Crystal record: CuBiOCl2 (Cmcm)

CuBiOCl2 was modelled from CuBiSCl2 (Cmcm) by replacing S by O.

r2SCAN+D3(BJ): meta-GGA DFT (VASP), gave the structure
HSE06: hybrid DFT (VASP), at the r2SCAN+D3(BJ) geometry
rev-vdW-DF2: plane-wave DFT (VASP), relaxed for itself

Computing times, on virtual CPUs of a shared Intel Xeon server
Method | k-points | One run
r2SCAN+D3(BJ) (VASP) | 6×6×3 | 3.8 min on 6 CPUs
rev-vdW-DF2 (VASP) | 6×6×3 | 3.3 min on 4 CPUs
MS2 (VASP) | 6×6×3 | 14 min on 2 CPUs
HSE06 (VASP) | 4×4×2 | 8.8 min on 16 CPUs
One run is the wall time to compute the 10-atom cell from scratch, at fixed geometry with those k-points, plus any analysis of its bands, orbitals and charges, which differs between methods.

A machine-learned potential finds that this structure, once disturbed, distorts and gains at least 34 meV per atom. Spin-orbit coupling is left out of the properties listed below, though the crystal holds Bi.

Method | Band gap (eV) | Formation energy (eV/atom) | Volume per atom (Å³) | Harmonic-mean electron mass (m_e)
r2SCAN+D3(BJ) | 0.36 | −0.911 | 18.67 | 0.429
HSE06 | 1.58 | n/a | n/a | n/a
rev-vdW-DF2 | 0.11 | −0.891 | 18.89 | n/a

In r2SCAN+D3(BJ) the gap is nearly direct; the valence edge is mainly Cu d; the conduction edge is mainly Bi p.

At 0 K, the machine-learned potential MACE-MPA-0+D3(BJ) finds it unstable, with imaginary vibration at the zone centre (down to 124i cm⁻¹).

The crystal is orthorhombic (Cmcm). Its primitive cell in extended XYZ format, in Å:
10
Lattice="1.7804 -6.094 0 1.7804 6.094 0 0 0 8.6032" pbc="T T T"
O 1.78 5.049 6.452
O 1.78 -5.049 2.151
Cl 1.78 -1.597 0.524
Cl 1.78 -1.597 3.778
Cl 1.78 1.597 8.079
Cl 1.78 1.597 4.825
Cu 0 0 0
Cu 0 0 4.302
Bi 1.78 2.304 2.151
Bi 1.78 -2.304 6.452

Cu has 4 Cl at 2.45 and 2 O at 2.39 Å; Bi has 2 Cl at 2.77 and 2 O at 2.18 Å.